Relaxed structures: CuNiSbS3

Films of CuNiSbS3 were cut with (001) or (010) faces. Each has the bulk's composition, and bare surfaces. The in-plane lattice was held at the bulk's, and all atoms relaxed.

CuNiSbS3 (P212121), relaxed in HSE06:
{"group": "P2_12_12_1", "cell": {"a": 5.053, "b": 7.431, "c": 12.502}, "sites": [["Cu", "4a", 0.0283, 0.1193, 0.4322], ["Ni", "4a", 0.0041, 0.6273, 0.7507], ["S", "4a", 0.1959, 0.1252, 0.9081], ["S", "4a", 0.2071, 0.6289, 0.9089], ["S", "4a", 0.2157, 0.3768, 0.7053], ["Sb", "4a", 0.0039, 0.1261, 0.1296]]}

CuNiSbS3 (P212121), relaxed in r2SCAN+rVV10:
{"group": "P2_12_12_1", "cell": {"a": 4.845, "b": 7.407, "c": 12.269}, "sites": [["Cu", "4a", 0.0203, 0.1202, 0.4388], ["Ni", "4a", 0.0099, 0.6298, 0.7479], ["S", "4a", 0.2165, 0.1272, 0.9106], ["S", "4a", 0.221, 0.3767, 0.7035], ["S", "4a", 0.227, 0.6289, 0.9066], ["Sb", "4a", 0.0578, 0.1283, 0.1348]]}

The (001) surface of CuNiSbS3 (P212121), 12.1 Å film, relaxed in HSE06:
24
Lattice="5.052 0 0 0 7.4334 0 0 0 23.6836" pbc="T T F"
S 0.915 2.756 6.641
S 0.927 6.54 6.617
Cu 2.053 4.647 7
Sb 2.459 0.934 7.139
S 4.006 4.643 8.142
Ni 0.043 2.779 8.693
Ni 0.063 6.503 8.671
S 1.179 0.923 9.239
Sb 2.59 4.655 10.259
S 4.103 2.767 10.708
S 4.157 6.508 10.685
Cu 2.765 0.895 10.984
Cu 0.239 2.821 12.699
S 1.577 0.949 12.975
S 1.631 4.642 12.999
Sb 0.064 6.495 13.424
S 3.705 2.794 14.444
Ni 2.569 0.938 14.99
Ni 2.589 4.647 15.013
S 1.48 6.507 15.542
Sb 4.985 2.783 16.544
Cu 4.579 6.503 16.684
S 3.441 0.96 17.043
S 3.453 4.611 17.066

The (001) surface of CuNiSbS3 (P212121), 12.1 Å film, relaxed in PBEsol:
24
Lattice="4.7846 0 0 0 7.3795 0 0 0 23.6836" pbc="T T F"
S 1.022 2.64 6.773
S 1.022 6.556 6.795
Cu 1.864 4.597 7.12
Sb 2.734 0.923 7.477
S 3.793 4.595 8.194
Ni 0.032 2.722 8.76
Ni 0.086 6.432 8.798
S 1.128 0.9 9.382
Sb 2.097 4.613 10.208
S 3.757 2.724 10.683
S 3.808 6.418 10.736
Cu 2.579 0.866 11.139
Cu 0.187 2.823 12.545
S 1.416 4.651 12.947
S 1.365 0.966 13
Sb 4.489 6.456 13.476
S 3.521 2.79 14.301
Ni 2.424 0.968 14.923
Ni 2.479 4.638 14.886
S 1.4 6.475 15.489
Sb 0.342 2.767 16.207
Cu 4.256 6.472 16.563
S 3.414 1.05 16.911
S 3.414 4.514 16.888

The (001) surface of CuNiSbS3 (P212121), 12.1 Å film, relaxed in r2SCAN:
24
Lattice="4.9054 0 0 0 7.4417 0 0 0 23.6836" pbc="T T F"
S 0.972 2.734 6.688
S 0.981 6.566 6.682
Cu 1.972 4.649 7.04
Sb 2.588 0.936 7.26
S 3.882 4.646 8.175
Ni 0.045 2.777 8.728
Ni 0.079 6.501 8.726
S 1.164 0.923 9.289
Sb 2.321 4.657 10.245
S 3.916 2.761 10.708
S 3.956 6.514 10.704
Cu 2.652 0.899 11.051
Cu 0.2 2.822 12.632
S 1.463 0.96 12.975
S 1.503 4.649 12.98
Sb 4.774 6.505 13.438
S 3.617 2.798 14.394
Ni 2.498 0.943 14.956
Ni 2.531 4.662 14.957
S 1.429 6.517 15.508
Sb 0.135 2.785 16.423
Cu 4.424 6.513 16.643
S 3.424 0.987 16.995
S 3.433 4.596 17.002

The (001) surface of CuNiSbS3 (P212121), 12.1 Å film, relaxed in r2SCAN+rVV10:
24
Lattice="4.8454 0 0 0 7.4061 0 0 0 23.6836" pbc="T T F"
S 0.971 2.708 6.693
S 0.977 6.561 6.694
Cu 1.932 4.634 7.035
Sb 2.613 0.94 7.305
S 3.827 4.628 8.177
Ni 0.041 2.764 8.731
Ni 0.084 6.471 8.741
S 1.158 0.921 9.312
Sb 2.243 4.642 10.236
S 3.853 2.754 10.702
S 3.906 6.471 10.719
Cu 2.622 0.891 11.077
Cu 0.2 2.813 12.606
S 1.431 0.949 12.982
S 1.483 4.638 12.965
Sb 4.666 6.467 13.447
S 3.58 2.782 14.372
Ni 2.507 4.638 14.943
Ni 2.464 0.939 14.952
S 1.404 6.481 15.507
Sb 0.19 2.763 16.379
Cu 4.354 6.475 16.649
S 3.394 0.995 16.99
S 3.4 4.548 16.989

The (010) surface of CuNiSbS3 (P212121), 11.1 Å film, relaxed in HSE06:
36
Lattice="12.5046 0 0 0 5.052 0 0 0 22.3346" pbc="T T F"
S 2.889 1.103 6.419
S 11.272 1.627 6.393
S 7.241 3.335 6.432
Ni 9.16 2.405 6.663
Cu 0.973 2.269 6.883
Sb 4.724 2.799 6.954
Sb 10.893 0.044 8.2
Cu 7.017 4.719 8.229
S 1.182 4.141 8.252
Ni 3.207 0.069 8.371
S 8.702 1.296 8.407
S 5.157 1.07 8.586
S 11.301 1.558 10.118
Ni 9.277 2.47 10.218
Sb 1.565 2.585 10.153
S 7.323 3.538 10.247
S 3.635 4.007 10.289
Cu 5.34 2.406 10.472
Cu 11.593 0.12 11.862
S 9.887 3.571 12.046
Ni 3.025 0.056 12.116
S 1.071 4.04 12.087
S 5.049 0.968 12.217
Sb 7.817 4.993 12.181
S 11.41 1.456 13.749
S 2.45 1.23 13.928
Ni 9.459 2.457 13.963
Sb 4.641 2.482 14.134
Cu 0.765 2.859 14.106
S 7.434 3.437 14.083
Sb 10.976 4.779 15.38
Cu 7.225 0.257 15.452
Ni 2.907 0.121 15.672
S 5.019 0.899 15.942
S 9.142 1.423 15.915
S 0.988 4.243 15.903

The (010) surface of CuNiSbS3 (P212121), 11.1 Å film, relaxed in r2SCAN+rVV10:
36
Lattice="12.2692 0 0 0 4.8454 0 0 0 22.3346" pbc="T T F"
S 2.773 1.004 6.352
S 11.064 1.395 6.407
S 7.297 3.418 6.454
Ni 9.157 2.472 6.808
Sb 4.576 2.828 6.793
Cu 0.882 2.026 6.941
Cu 6.807 4.64 8.229
Sb 10.581 4.576 8.19
S 1.111 3.832 8.277
Ni 3.137 4.82 8.3
S 8.553 1.271 8.445
S 5.011 1.137 8.535
S 11.099 1.377 10.145
Sb 1.532 2.216 10.193
S 7.209 3.507 10.203
S 3.561 3.799 10.245
Ni 9.116 2.359 10.27
Cu 5.304 2.362 10.431
Cu 11.439 0.061 11.904
Ni 2.982 0.064 12.065
Sb 7.667 0.206 12.141
S 9.695 3.469 12.089
S 1.075 3.761 12.132
S 4.965 1.046 12.19
S 11.145 1.286 13.8
S 2.418 1.152 13.89
Ni 9.272 2.448 14.035
Cu 0.673 2.628 14.106
Sb 4.446 2.692 14.144
S 7.246 3.436 14.058
Cu 7.017 0.397 15.394
Sb 10.71 4.44 15.542
Ni 3.022 4.796 15.527
S 4.93 1.028 15.927
S 1.163 3.85 15.88
S 8.907 1.418 15.983
